CuIn4 (Ccce)

CuIn4 was derived from AuIn4 (Aea2; itself made from AuSn4 by substitution) by replacing Au by Pd, then replacing Pd by Cu.

The geometry is from PBE (VASP, 500 eV cutoff) under symmetry constraints. Values from the machine-learned potential MACE-MPA-0 follow a separate relaxation.

Computing times, on virtual CPUs of a shared server
Method | k-points | One run
PBE (VASP) | 5×6×6 | not given
MS2 (GPAW) | 5×6×6 | 5.7 min on 8 CPUs
MACE-MPA-0 | n/a | under 1 s on 1 CPU
One run is the wall time to compute the 10-atom cell from scratch, at fixed geometry with those k-points, plus any analysis of its bands, orbitals and charges, which differs between methods.

The density of states is a broadened average over interpolated bands, and can be 20% or more from the value at the Fermi level itself.

The crystal is orthorhombic (Ccce). Its primitive cell in extended XYZ format, in Å:
10
Lattice="6.3491 0 0 0 3.1411 6.0693 0 -3.1411 6.0693" pbc="T T T"
In 1.175 -1.156 7.526
In 5.174 1.156 7.526
In 1.999 1.985 7.526
In 4.35 -1.985 7.526
In 1.999 -1.985 4.417
In 4.35 1.985 4.417
In 1.175 1.156 4.417
In 5.174 -1.156 4.417
Cu 0 0 12.041
Cu 3.175 0 5.972

Formation energy (eV/atom): PBE gives 0.018, MACE-MPA-0 gives 0.012
Volume per atom (Å³): PBE gives 24.21, MACE-MPA-0 gives 23.85
Bulk modulus (GPa): MACE-MPA-0 gives 42
Density of states at E_F (states/eV per atom): PBE gives 0.39
Highest phonon at Γ (cm⁻¹): MACE-MPA-0 gives 152

It has no band gap in PBE.

At 0 K, local-orbital PBE in the program SIESTA finds no imaginary vibration at the zone centre.